Relaxed structures: CdSnSCl2

In CdSnSCl2, one Cl atom in 12 was replaced by O or Se. All runs used one cell of 30 atoms, in which the atoms and the lattice relaxed.

CdSnSCl2 (Cmcm), relaxed in r2SCAN+rVV10:
{"group": "Cmcm", "cell": {"a": 3.978, "b": 12.961, "c": 9.571}, "sites": [["Cd", "4a", 0, 0, 0], ["Cl", "8f", 0, 0.3602, 0.5424], ["S", "4c", 0, 0.0686, 0.75], ["Sn", "4c", 0, 0.2963, 0.25]]}

CdSnSCl2 (Cmcm), relaxed in rVV10:
{"group": "Cmcm", "cell": {"a": 4.108, "b": 13.072, "c": 9.415}, "sites": [["Cd", "4a", 0, 0, 0], ["Cl", "8f", 0, 0.3584, 0.551], ["S", "4c", 0, 0.0757, 0.75], ["Sn", "4c", 0, 0.2875, 0.25]]}

O substituting for Cl in CdSnSCl2 (Cmcm), 1 in 12, spin-polarized, relaxed in r2SCAN+rVV10:
30
Lattice="5.9659 6.3538 0.057 -5.9659 6.3538 0.057 0 0.0802 9.5136" pbc="T T T"
Cd 1.989 6.378 0.071
Cl -3.977 8.129 0.505
Cl -0.006 8.138 0.452
Cl 3.983 8.138 0.452
Sn -0.011 3.664 2.348
S 1.989 5.411 2.411
Sn -1.978 10.017 2.405
S -1.966 5.468 2.475
S -0.022 11.822 2.532
Sn 1.989 10.318 3.166
Cl 0.147 8.326 4.317
Cl 3.83 8.326 4.317
Cl -3.977 8.186 4.422
Cd 1.989 6.397 4.756
O -3.977 4.775 4.938
Cd -2.2 6.105 5.008
Cd 0.211 12.458 5.065
Cl 0.008 4.621 5.244
Cl 3.97 4.621 5.244
Sn 1.989 2.733 7.027
S -0.044 1.004 7.102
Sn -2.053 2.717 7.131
S 1.989 7.27 7.169
S -1.944 7.357 7.159
Sn 0.065 9.07 7.188
Cl -3.977 4.706 8.955
Cl -0.019 4.635 9.141
Cl 3.996 4.635 9.141
Cd -5.917 6.393 9.544
Cd -2.038 6.393 9.544

O substituting for Cl in CdSnSCl2 (Cmcm), 1 in 12, spin-polarized, relaxed in rVV10:
30
Lattice="6.1165 6.4585 0.0412 -6.1165 6.4585 0.0412 0 0.0588 9.4204" pbc="T T T"
Cd 2.039 6.5 0.081
Cl -4.078 8.283 0.531
Cl 0.003 8.294 0.494
Cl 4.075 8.294 0.494
Sn -0.016 3.632 2.33
S 2.039 5.419 2.38
S -2.002 5.519 2.425
Sn -2.023 10.09 2.371
S -0.037 11.977 2.466
Sn 2.039 10.439 3.089
Cl 0.145 8.438 4.211
Cl 3.932 8.438 4.211
Cl -4.078 8.345 4.285
Cd 2.039 6.467 4.703
O -4.078 4.822 4.927
Cd -2.284 6.205 4.953
Cd 0.245 12.664 4.994
Cl -0.015 4.66 5.231
Cl 4.093 4.66 5.231
S -0.038 1.067 7.035
Sn 2.039 2.849 7.002
Sn -2.109 2.812 7.051
S 2.039 7.423 7.088
S -2.001 7.526 7.076
Sn 0.07 9.27 7.092
Cl -4.078 4.756 8.774
Cl -0.017 4.67 8.968
Cl 4.095 4.67 8.968
Cd -2.076 6.468 9.418
Cd 0.038 12.927 9.459

Se substituting for Cl in CdSnSCl2 (Cmcm), 1 in 12, spin-polarized, relaxed in r2SCAN+rVV10:
30
Lattice="5.9629 6.455 0.0262 -5.9629 6.455 0.0262 0 0.0361 9.5371" pbc="T T T"
Cd -5.927 6.479 0.029
Cd -2.023 6.479 0.029
Cd 1.988 6.583 0.102
Cl -3.975 8.298 0.468
Cl -0.016 8.279 0.459
Cl 3.991 8.279 0.459
Sn -0.022 3.802 2.284
Sn -1.965 10.257 2.311
S 1.988 5.533 2.416
S -2.004 5.559 2.418
S 0.016 12.014 2.445
Sn 1.988 10.244 2.637
Cl -0.027 8.203 4.387
Cl 4.002 8.203 4.387
Cl -3.975 8.321 4.401
Cd 1.988 6.374 4.811
Cd -2.044 6.397 4.853
Cd 0.056 12.852 4.879
Se -3.975 4.518 5.332
Cl -0.004 4.632 5.278
Cl 3.979 4.632 5.278
Sn -2.054 2.699 7.001
Sn 0.067 9.154 7.027
Sn 1.988 2.745 7.083
S -0.027 1.009 7.151
S 1.988 7.381 7.175
S -1.961 7.464 7.177
Cl -3.975 4.762 8.984
Cl 0.003 4.721 9.151
Cl 3.972 4.721 9.151

Se substituting for Cl in CdSnSCl2 (Cmcm), 1 in 12, spin-polarized, relaxed in rVV10:
30
Lattice="6.1206 6.5305 0.0206 -6.1206 6.5305 0.0206 0 0.0286 9.4638" pbc="T T T"
Cd 2.04 6.588 0.065
Cl -4.08 8.406 0.514
Cl 0.001 8.386 0.493
Cl 4.079 8.386 0.493
Sn -0.015 3.752 2.331
S 2.04 5.528 2.383
S -2.046 5.56 2.376
Sn -2.025 10.282 2.352
S 0.006 12.091 2.397
Sn 2.04 10.294 2.567
Cl -0.037 8.318 4.272
Cl 4.117 8.318 4.272
Cl -4.08 8.454 4.284
Cd 2.04 6.499 4.748
Cd -6.072 6.509 4.787
Cd -2.089 6.509 4.787
Cl 0.005 4.675 5.248
Cl 4.075 4.675 5.248
Se -4.08 4.61 5.299
S -0.019 1.065 7.103
Sn -2.097 2.81 7.06
Sn 2.04 2.859 7.079
S 2.04 7.517 7.117
S -2.021 7.596 7.123
Sn 0.057 9.34 7.081
Cl -4.08 4.753 8.894
Cl -0.005 4.721 8.991
Cl 4.085 4.721 8.991
Cd -6.098 6.567 9.476
Cd -2.063 6.567 9.476
